Relaxed structures: Sr2TaO4

Films of Sr2TaO4 with (100) faces were cut to different thicknesses. Each has the bulk's composition, and bare surfaces. Indices refer to the conventional cell of the ordered crystal (I4/mmm). The in-plane lattice was held at the bulk's, and all atoms relaxed.

Sr2TaO4 (I4/mmm), relaxed in r2SCAN+D3(BJ)-ATM:
{"group": "I4/mmm", "cell": {"a": 3.999, "c": 12.649}, "sites": [["O", "4c", 0, 0.5, 0], ["O", "4e", 0, 0, 0.1624], ["Sr", "4e", 0, 0, 0.3531], ["Ta", "2a", 0, 0, 0]]}

The (100) surface of Sr2TaO4 (I4/mmm), 4.0 Å film, relaxed in r2SCAN:
14
Lattice="12.6795 0 0 0 4.0074 0 0 0 15.0025" pbc="T T F"
O 0 0 5.609
Sr 2.31 2.004 6.169
Sr 10.369 2.004 6.169
Ta 0 0 7.407
O 4.375 2.004 7.385
O 8.304 2.004 7.385
O 6.34 0 7.459
O 0 2.004 7.544
O 1.965 0 7.617
O 10.715 0 7.617
Ta 6.34 2.004 7.596
Sr 4.03 0 8.833
Sr 8.65 0 8.833
O 6.34 2.004 9.394

The (100) surface of Sr2TaO4 (I4/mmm), 4.0 Å film, relaxed in PBEsol:
14
Lattice="12.5737 0 0 0 3.9949 0 0 0 15.0025" pbc="T T F"
O 0 0 5.592
Sr 2.268 1.997 6.218
Sr 10.306 1.997 6.218
Ta 0 0 7.395
O 4.317 1.997 7.376
O 8.257 1.997 7.376
O 6.287 0 7.461
O 0 1.997 7.542
O 1.97 0 7.626
O 10.603 0 7.626
Ta 6.287 1.997 7.607
Sr 4.019 0 8.785
Sr 8.555 0 8.785
O 6.287 1.997 9.411

The (100) surface of Sr2TaO4 (I4/mmm), 4.0 Å film, relaxed in r2SCAN+D3(BJ)-ATM:
14
Lattice="12.6484 0 0 0 3.999 0 0 0 15.0025" pbc="T T F"
O 0 0 5.623
Sr 2.3 2 6.167
Sr 10.348 2 6.167
Ta 0 0 7.423
O 6.324 0 7.44
O 4.361 2 7.379
O 8.288 2 7.379
O 1.964 0 7.624
O 10.685 0 7.624
O 0 2 7.562
Ta 6.324 2 7.58
Sr 4.024 0 8.836
Sr 8.624 0 8.836
O 6.324 2 9.38

The (100) surface of Sr2TaO4 (I4/mmm), 6.0 Å film, relaxed in r2SCAN:
21
Lattice="12.6795 0 0 0 4.0074 0 0 0 17.0051" pbc="T T F"
O 0 0 6.535
O 6.34 0 6.51
Ta 6.34 2.004 6.533
Sr 1.942 2.004 6.62
Sr 10.738 2.004 6.62
O 4.371 2.004 6.737
O 8.308 2.004 6.737
Ta 0 0 8.503
O 2.087 0 8.503
Sr 4.53 0 8.503
Sr 8.15 0 8.503
O 10.593 0 8.503
O 0 2.004 8.503
O 6.34 2.004 8.503
O 4.371 2.004 10.268
O 8.308 2.004 10.268
Sr 1.942 2.004 10.385
Sr 10.738 2.004 10.385
O 0 0 10.47
O 6.34 0 10.495
Ta 6.34 2.004 10.472

The (100) surface of Sr2TaO4 (I4/mmm), 6.0 Å film, relaxed in PBEsol:
21
Lattice="12.5737 0 0 0 3.9949 0 0 0 17.0051" pbc="T T F"
O 0 0 6.533
O 6.287 0 6.505
Ta 6.287 1.997 6.534
Sr 1.925 1.997 6.668
O 4.322 1.997 6.743
O 8.252 1.997 6.743
Sr 10.649 1.997 6.668
Ta 0 0 8.503
O 2.091 0 8.503
Sr 4.504 0 8.503
Sr 8.069 0 8.503
O 10.482 0 8.503
O 0 1.997 8.503
O 6.287 1.997 8.503
Sr 1.925 1.997 10.337
O 4.322 1.997 10.262
O 8.252 1.997 10.262
Sr 10.649 1.997 10.337
O 0 0 10.472
O 6.287 0 10.5
Ta 6.287 1.997 10.471

The (100) surface of Sr2TaO4 (I4/mmm), 6.0 Å film, relaxed in r2SCAN+D3(BJ)-ATM:
21
Lattice="12.6484 0 0 0 3.999 0 0 0 17.0051" pbc="T T F"
O 0 0 6.535
O 6.324 0 6.507
Ta 6.324 2 6.531
Sr 1.937 2 6.616
Sr 10.712 2 6.616
O 4.357 2 6.74
O 8.292 2 6.74
Ta 0 0 8.503
O 2.081 0 8.503
Sr 4.518 0 8.503
Sr 8.13 0 8.503
O 10.567 0 8.503
O 0 2 8.503
O 6.324 2 8.503
O 4.357 2 10.265
O 8.292 2 10.265
Sr 1.937 2 10.389
Sr 10.712 2 10.389
O 0 0 10.47
O 6.324 0 10.498
Ta 6.324 2 10.474

The (100) surface of Sr2TaO4 (I4/mmm), 8.0 Å film, relaxed in r2SCAN:
28
Lattice="12.6795 0 0 0 4.0074 0 0 0 19.0076" pbc="T T F"
O 0 0 6.344
Sr 1.98 2.004 6.488
Sr 10.7 2.004 6.488
O 6.34 0 6.697
Ta 6.34 2.004 6.726
O 4.376 2.004 6.927
O 8.304 2.004 6.927
Ta 0 0 8.274
O 2.044 0 8.336
O 10.635 0 8.336
O 0 2.004 8.31
Sr 4.486 0 8.557
Sr 8.193 0 8.557
O 6.34 2.004 8.711
O 0 0 10.297
Sr 1.853 2.004 10.451
Sr 10.826 2.004 10.451
O 6.34 0 10.698
O 4.295 2.004 10.672
Ta 6.34 2.004 10.734
O 8.384 2.004 10.672
O 1.964 0 12.08
O 10.715 0 12.08
Ta 0 0 12.281
O 0 2.004 12.311
Sr 4.36 0 12.52
Sr 8.32 0 12.52
O 6.34 2.004 12.663

The (100) surface of Sr2TaO4 (I4/mmm), 8.0 Å film, relaxed in PBEsol:
28
Lattice="12.5737 0 0 0 3.9949 0 0 0 19.0076" pbc="T T F"
O 0 0 6.35
Sr 1.947 1.997 6.574
Sr 10.626 1.997 6.574
O 6.287 0 6.678
Ta 6.287 1.997 6.714
O 4.327 1.997 6.927
O 8.246 1.997 6.927
Ta 0 0 8.292
O 2.052 0 8.329
O 10.521 0 8.329
O 0 1.997 8.325
Sr 4.459 0 8.545
Sr 8.115 0 8.545
O 6.287 1.997 8.703
O 0 0 10.305
Sr 1.828 1.997 10.462
Sr 10.746 1.997 10.462
O 6.287 0 10.682
O 4.235 1.997 10.679
Ta 6.287 1.997 10.716
O 8.339 1.997 10.679
O 1.96 0 12.08
O 10.614 0 12.08
Ta 0 0 12.293
O 0 1.997 12.329
Sr 4.34 0 12.434
Sr 8.234 0 12.434
O 6.287 1.997 12.658

The (100) surface of Sr2TaO4 (I4/mmm), 8.0 Å film, relaxed in r2SCAN+D3(BJ)-ATM:
28
Lattice="12.6484 0 0 0 3.999 0 0 0 19.0076" pbc="T T F"
O 0 0 6.346
Sr 1.975 2 6.494
Sr 10.673 2 6.494
O 6.324 0 6.694
Ta 6.324 2 6.723
O 4.362 2 6.933
O 8.287 2 6.933
Ta 0 0 8.278
O 2.042 0 8.339
O 10.606 0 8.339
O 0 2 8.313
Sr 4.477 0 8.562
Sr 8.171 0 8.562
O 6.324 2 8.71
O 0 0 10.297
Sr 1.847 2 10.446
Sr 10.801 2 10.446
O 6.324 0 10.694
O 4.282 2 10.669
Ta 6.324 2 10.73
O 8.366 2 10.669
O 1.962 0 12.074
O 10.686 0 12.074
Ta 0 0 12.285
O 0 2 12.314
Sr 4.349 0 12.514
Sr 8.299 0 12.514
O 6.324 2 12.661

The (100) surface of Sr2TaO4 (I4/mmm), 10.0 Å film, relaxed in r2SCAN:
35
Lattice="12.6795 0 0 0 4.0074 0 0 0 21.0102" pbc="T T F"
O 0 0 6.479
O 6.34 0 6.512
Sr 1.909 2.004 6.492
Sr 10.771 2.004 6.492
Ta 6.34 2.004 6.557
O 4.365 2.004 6.794
O 8.315 2.004 6.794
Ta 0 0 8.447
Sr 4.487 0 8.436
Sr 8.192 0 8.436
O 2.03 0 8.526
O 10.65 0 8.526
O 0 2.004 8.462
O 6.34 2.004 8.535
O 0 0 10.505
O 6.34 0 10.505
Sr 1.862 2.004 10.505
O 4.323 2.004 10.505
Ta 6.34 2.004 10.505
O 8.356 2.004 10.505
Sr 10.817 2.004 10.505
O 2.03 0 12.485
O 10.65 0 12.485
O 0 2.004 12.548
O 6.34 2.004 12.475
Ta 0 0 12.563
Sr 4.487 0 12.575
Sr 8.192 0 12.575
O 4.365 2.004 14.216
O 8.315 2.004 14.216
O 0 0 14.531
O 6.34 0 14.498
Sr 1.909 2.004 14.518
Ta 6.34 2.004 14.453
Sr 10.771 2.004 14.518

The (100) surface of Sr2TaO4 (I4/mmm), 10.0 Å film, relaxed in PBEsol:
35
Lattice="12.5737 0 0 0 3.9949 0 0 0 21.0102" pbc="T T F"
O 0 0 6.482
O 6.287 0 6.512
Sr 1.884 1.997 6.589
Ta 6.287 1.997 6.565
Sr 10.689 1.997 6.589
O 4.317 1.997 6.806
O 8.256 1.997 6.806
Sr 4.46 0 8.448
Sr 8.113 0 8.448
Ta 0 0 8.459
O 2.04 0 8.514
O 10.533 0 8.514
O 0 1.997 8.475
O 6.287 1.997 8.535
O 0 0 10.505
O 6.287 0 10.505
Sr 1.848 1.997 10.505
O 4.273 1.997 10.505
Ta 6.287 1.997 10.505
O 8.301 1.997 10.505
Sr 10.726 1.997 10.505
O 2.04 0 12.496
O 10.533 0 12.496
O 0 1.997 12.535
O 6.287 1.997 12.475
Ta 0 0 12.551
Sr 4.46 0 12.562
Sr 8.113 0 12.562
O 4.317 1.997 14.204
O 8.256 1.997 14.204
Sr 1.884 1.997 14.421
Ta 6.287 1.997 14.446
Sr 10.689 1.997 14.421
O 0 0 14.528
O 6.287 0 14.499

The (100) surface of Sr2TaO4 (I4/mmm), 10.0 Å film, relaxed in r2SCAN+D3(BJ)-ATM:
35
Lattice="12.6484 0 0 0 3.999 0 0 0 21.0102" pbc="T T F"
O 0 0 6.483
O 6.324 0 6.514
Sr 1.905 2 6.505
Sr 10.743 2 6.505
Ta 6.324 2 6.558
O 4.351 2 6.803
O 8.297 2 6.803
Sr 4.477 0 8.445
Sr 8.172 0 8.445
Ta 0 0 8.451
O 2.029 0 8.53
O 10.619 0 8.53
O 0 2 8.466
O 6.324 2 8.537
O 0 0 10.505
O 6.324 0 10.505
Sr 1.858 2 10.505
O 4.308 2 10.505
Ta 6.324 2 10.505
O 8.34 2 10.505
Sr 10.79 2 10.505
O 2.029 0 12.48
O 10.619 0 12.48
O 0 2 12.544
O 6.324 2 12.473
Ta 0 0 12.56
Sr 4.477 0 12.565
Sr 8.172 0 12.565
O 4.351 2 14.207
O 8.297 2 14.207
O 0 0 14.528
O 6.324 0 14.496
Sr 1.905 2 14.506
Ta 6.324 2 14.452
Sr 10.743 2 14.506
